Relaxed structures: GeSb4Te7

One point defect at a time was put into GeSb4Te7: Ge-on-Sb antisite (site 1 of 2); Sb vacancy (site 2 of 2); Te-on-Sb antisite (site 2 of 2). The perfect cell has 36 atoms. Its lattice was held, and the atoms relaxed.

GeSb4Te7 (P-3m1), relaxed in r2SCAN+rVV10:
{"group": "P-3m1", "cell": {"a": 4.269, "c": 24.071}, "sites": [["Ge", "1b", 0, 0, 0.5], ["Sb", "2d", "1/3", "2/3", 0.6534], ["Sb", "2d", "1/3", "2/3", 0.9175], ["Te", "1a", 0, 0, 0], ["Te", "2c", 0, 0, 0.2757], ["Te", "2d", "1/3", "2/3", 0.1537], ["Te", "2d", "1/3", "2/3", 0.4301]]}

GeSb4Te7 (P-3m1), relaxed in rVV10:
{"group": "P-3m1", "cell": {"a": 4.378, "c": 23.941}, "sites": [["Ge", "1b", 0, 0, 0.5], ["Sb", "2d", "1/3", "2/3", 0.6575], ["Sb", "2d", "1/3", "2/3", 0.9155], ["Te", "1a", 0, 0, 0], ["Te", "2c", 0, 0, 0.2703], ["Te", "2d", "1/3", "2/3", 0.157], ["Te", "2d", "1/3", "2/3", 0.428]]}

A neutral Ge-on-Sb antisite (site 1 of 2) in GeSb4Te7 (P-3m1), 36-atom cell, relaxed in r2SCAN+rVV10:
{"group": "P31m", "cell": {"a": 7.395, "c": 24.071}, "sites": [["Ge", "1a", 0, 0, 0.0846], ["Ge", "3c", 0, 0.3338, 0.4995], ["Sb", "1a", 0, 0, 0.3443], ["Sb", "2b", "1/3", "2/3", 0.0833], ["Sb", "2b", "1/3", "2/3", 0.345], ["Sb", "3c", 0, 0.6646, 0.9197], ["Sb", "3c", 0, 0.6668, 0.6543], ["Te", "1a", 0, 0, 0.5697], ["Te", "1a", 0, 0, 0.8481], ["Te", "2b", "1/3", "2/3", 0.5697], ["Te", "2b", "1/3", "2/3", 0.8475], ["Te", "3c", 0, 0.3294, 0.0008], ["Te", "3c", 0, 0.3333, 0.7254], ["Te", "3c", 0, 0.3339, 0.2737], ["Te", "3c", 0, 0.6666, 0.4294], ["Te", "3c", 0, 0.6778, 0.1512]]}

A neutral Ge-on-Sb antisite (site 1 of 2) in GeSb4Te7 (P-3m1), 36-atom cell, relaxed in rVV10:
{"group": "P31m", "cell": {"a": 7.583, "c": 23.941}, "sites": [["Ge", "1a", 0, 0, 0.0865], ["Ge", "3c", 0, 0.334, 0.4995], ["Sb", "1a", 0, 0, 0.3399], ["Sb", "2b", "1/3", "2/3", 0.0854], ["Sb", "2b", "1/3", "2/3", 0.341], ["Sb", "3c", 0, 0.6645, 0.9176], ["Sb", "3c", 0, 0.6669, 0.6585], ["Te", "1a", 0, 0, 0.5717], ["Te", "1a", 0, 0, 0.8447], ["Te", "2b", "1/3", "2/3", 0.5717], ["Te", "2b", "1/3", "2/3", 0.844], ["Te", "3c", 0, 0.3301, 0.0005], ["Te", "3c", 0, 0.3334, 0.7307], ["Te", "3c", 0, 0.3335, 0.2686], ["Te", "3c", 0, 0.666, 0.4276], ["Te", "3c", 0, 0.676, 0.1548]]}

A neutral Sb vacancy (site 2 of 2) in GeSb4Te7 (P-3m1), 36-atom cell, relaxed in r2SCAN+rVV10:
{"group": "P31m", "cell": {"a": 7.395, "c": 24.071}, "sites": [["Ge", "3c", 0, 0.6574, 0.505], ["Sb", "1a", 0, 0, 0.9153], ["Sb", "2b", "1/3", "2/3", 0.6632], ["Sb", "2b", "1/3", "2/3", 0.9158], ["Sb", "3c", 0, 0.3308, 0.3473], ["Sb", "3c", 0, 0.3332, 0.0823], ["Te", "1a", 0, 0, 0.1537], ["Te", "1a", 0, 0, 0.4255], ["Te", "2b", "1/3", "2/3", 0.1539], ["Te", "2b", "1/3", "2/3", 0.4268], ["Te", "3c", 0, 0.3286, 0.5661], ["Te", "3c", 0, 0.3303, 0.8443], ["Te", "3c", 0, 0.6625, 0.7242], ["Te", "3c", 0, 0.6653, 0.9991], ["Te", "3c", 0, 0.6691, 0.2746]]}

A neutral Sb vacancy (site 2 of 2) in GeSb4Te7 (P-3m1), 36-atom cell, relaxed in rVV10:
{"group": "P31m", "cell": {"a": 7.583, "c": 23.941}, "sites": [["Ge", "3c", 0, 0.6547, 0.5074], ["Sb", "1a", 0, 0, 0.9106], ["Sb", "2b", "1/3", "2/3", 0.6669], ["Sb", "2b", "1/3", "2/3", 0.9135], ["Sb", "3c", 0, 0.3301, 0.3437], ["Sb", "3c", 0, 0.3336, 0.084], ["Te", "1a", 0, 0, 0.1565], ["Te", "1a", 0, 0, 0.4231], ["Te", "2b", "1/3", "2/3", 0.1571], ["Te", "2b", "1/3", "2/3", 0.4252], ["Te", "3c", 0, 0.3289, 0.5706], ["Te", "3c", 0, 0.3322, 0.8398], ["Te", "3c", 0, 0.6651, 0.9981], ["Te", "3c", 0, 0.6689, 0.2692], ["Te", "3c", 0, 0.6696, 0.7297]]}

A neutral Te-on-Sb antisite (site 2 of 2) in GeSb4Te7 (P-3m1), 36-atom cell, relaxed in r2SCAN+rVV10:
{"group": "P31m", "cell": {"a": 7.395, "c": 24.071}, "sites": [["Ge", "3c", 0, 0.6664, 0.5012], ["Sb", "1a", 0, 0, 0.9157], ["Sb", "2b", "1/3", "2/3", 0.6552], ["Sb", "2b", "1/3", "2/3", 0.9159], ["Sb", "3c", 0, 0.332, 0.348], ["Sb", "3c", 0, 0.333, 0.0812], ["Te", "1a", 0, 0, 0.1523], ["Te", "1a", 0, 0, 0.4307], ["Te", "1a", 0, 0, 0.6495], ["Te", "2b", "1/3", "2/3", 0.1526], ["Te", "2b", "1/3", "2/3", 0.4324], ["Te", "3c", 0, 0.334, 0.8444], ["Te", "3c", 0, 0.3363, 0.5703], ["Te", "3c", 0, 0.6629, 0.7255], ["Te", "3c", 0, 0.6666, 0.9986], ["Te", "3c", 0, 0.6682, 0.2772]]}

A neutral Te-on-Sb antisite (site 2 of 2) in GeSb4Te7 (P-3m1), 36-atom cell, relaxed in rVV10:
{"group": "P31m", "cell": {"a": 7.583, "c": 23.941}, "sites": [["Ge", "3c", 0, 0.6656, 0.5013], ["Sb", "1a", 0, 0, 0.9138], ["Sb", "2b", "1/3", "2/3", 0.6587], ["Sb", "2b", "1/3", "2/3", 0.9139], ["Sb", "3c", 0, 0.3321, 0.3436], ["Sb", "3c", 0, 0.3331, 0.0832], ["Te", "1a", 0, 0, 0.1555], ["Te", "1a", 0, 0, 0.4285], ["Te", "1a", 0, 0, 0.6565], ["Te", "2b", "1/3", "2/3", 0.1558], ["Te", "2b", "1/3", "2/3", 0.4299], ["Te", "3c", 0, 0.3344, 0.8409], ["Te", "3c", 0, 0.3358, 0.5726], ["Te", "3c", 0, 0.661, 0.7314], ["Te", "3c", 0, 0.6664, 0.9985], ["Te", "3c", 0, 0.6677, 0.2714]]}
